Crystal record: Ir4Pd2ZnCuB4 (P1)

This crystal was built from Ir2PdCuB2 (Cc; itself made from IrCuB by substitution) by replacing 50% of the Cu by Zn in an ordered pattern.

Method
We optimised the atoms and lattice with plane-wave PBE in VASP. For comparison we relaxed it with the machine-learned potential PET-MAD-S 1.6.

Computing times, on virtual CPUs of a shared server
Method | k-points | One run
PBE (VASP) | 6×6×7 | 2.7 min on 8 CPUs
rSCAN (VASP) | 6×6×7 | 6.8 min on 16 CPUs
PET-MAD-S 1.6 | n/a | under 1 s on 1 CPU
One run is the wall time to compute the 12-atom cell from scratch, at fixed geometry with those k-points, plus any analysis of its bands, orbitals and charges, which differs between methods.

The density of states is a broadened average over interpolated bands, and can be 20% or more from the value at the Fermi level itself.

Properties
Property | Method and value
Formation energy (eV/atom) | PBE gives −0.272, PET-MAD-S 1.6 gives −0.338
Volume per atom (Å³) | PBE gives 12.42, PET-MAD-S 1.6 gives 12.17
Bulk modulus (GPa) | PET-MAD-S 1.6 gives 218
Density of states within 0.4 eV of E_F (states/eV per atom) | PBE gives 0.33

It has no band gap in PBE, and the states at the Fermi level are mainly Ir d and Pd d.

Stability
At 0 K, PET-MAD-S 1.6 finds no imaginary vibration at the zone centre.

Structure
The crystal is triclinic (P1). Its primitive cell in fractional coordinates:
a, b, c = 6.049, 6.027, 5.516 Å; α, β, γ = 108.36°, 109.47°, 113.34°
B 0.5806 0.3142 0.6301
B 0.75 0.9493 0.8687
B 0.951 0.742 0.376
B 0.3075 0.5768 0.1192
Zn 0.5379 0.0632 0.1703
Cu 0.0663 0.547 0.68
Pd 0.1124 0.1445 0.3339
Pd 0.1443 0.1116 0.8335
Ir 0.5927 0.6299 0.9678
Ir 0.3859 0.8933 0.5246
Ir 0.6274 0.5919 0.4665
Ir 0.8937 0.386 0.0293